Relaxed structures: KMo3S3

In KMo3S3, every S atom was replaced by Se or Te. Each began in the structure of KMo3S3, and the atoms and the lattice relaxed within its symmetry.

KMo3Se3 (P63/m), relaxed in LDA (Quantum ESPRESSO):
{"group": "P6_3/m", "cell": {"a": 8.807, "c": 4.436}, "sites": [["K", "2d", "1/3", "2/3", 0.75], ["Mo", "6h", 0.0327, 0.8466, 0.75], ["Se", "6h", 0.0651, 0.6978, 0.25]]}

KMo3Te3 (P63/m), relaxed in LDA (Quantum ESPRESSO):
{"group": "P6_3/m", "cell": {"a": 9.391, "c": 4.534}, "sites": [["K", "2d", "1/3", "2/3", 0.75], ["Mo", "6h", 0.0311, 0.8567, 0.75], ["Te", "6h", 0.0643, 0.6926, 0.25]]}

KMo3Se3 (P63/m), held on the lattice of KMo3S3, relaxed in LDA (Quantum ESPRESSO):
{"group": "P6_3/m", "cell": {"a": 8.501, "c": 4.367}, "sites": [["K", "2d", "1/3", "2/3", 0.75], ["Mo", "6h", 0.0353, 0.8422, 0.75], ["Se", "6h", 0.0703, 0.6895, 0.25]]}
